Computed properties of BaV4O9 (Pmmn)

This crystal was derived from BaTi4O9 (Pmmn) by replacing Ti by V.

Structure relaxed by r2SCAN in the program VASP. Relaxed separately: PBEsol (VASP) and the machine-learned potential CHGNet 0.3.0.

Computing times, on virtual CPUs of a shared Intel Xeon server
Method | k-points | One run
r2SCAN (VASP) | 9×2×5 | not given
PBEsol (VASP) | 9×2×5 | not given
CHGNet 0.3.0 | n/a | under 1 s on 1 CPU
PBEsol+DMFT (w2dynamics) | 10×6×2 | 21 min on 16 CPUs
One run is the wall time to compute the 28-atom cell from scratch, at fixed geometry with those k-points, plus any analysis of its bands, orbitals and charges, which differs between methods. DMFT's k-points and times are for primitive cells, which can have fewer atoms, and one run covers its bands and all the iterations of its loop.

r2SCAN often misses the gap of magnetic compounds like this one. The density of states is a broadened average over interpolated bands, and can be 20% or more from the value at the Fermi level itself. The spins were started parallel, and another order may lie lower.

Orthorhombic, Pmmn (No. 59, origin choice 1), with a = 3.759 Å, b = 14.319 Å, c = 6.224 Å
O 2b (1/2, 0, 0.175), 4e (0, 0.2403, 0.647), 4e (0, 0.1517, 0.234), 4e (0, 0.3423, 0.066), 4e (0, 0.4005, 0.461)
V 4e (0, 0.2855, 0.304), 4e (0, 0.3782, 0.753)
Ba 2a (0, 0, 0.767)

At 0 K, CHGNet 0.3.0 finds no imaginary vibration in a supercell of 56 atoms.

Property | r2SCAN | PBEsol | CHGNet 0.3.0
Formation energy (eV/atom) | −2.817 | −2.607 | n/a
Spin moment per atom (μB) | 0.29 | 0.29 | n/a
Volume per atom (Å³) | 11.97 | 11.72 | 12.60
Bulk modulus (GPa) | n/a | n/a | 84
Density of states within 0.4 eV of E_F (states/eV per atom) | 0.29 | 0.45 | n/a

It has no band gap in r2SCAN, and the states at the Fermi level are mainly V d. Dynamical mean-field theory (PBEsol+DMFT in w2dynamics; U = 5.8 eV and J = 0.64 eV on V d; a static U of 8 eV on O p) describes the paramagnet at 600 K. Such results depend on U and J, and some true Mott insulators stay metals. The paramagnet is a metal whose quasiparticles are damped, so its mass enhancement is rough. It has a mass enhancement of 3.7 and unscreened d moments of up to 1.0 μB. These are doubtful, since the loop parted the V sites' d counts by 0.4 electrons, which may be an artefact of its fixed density.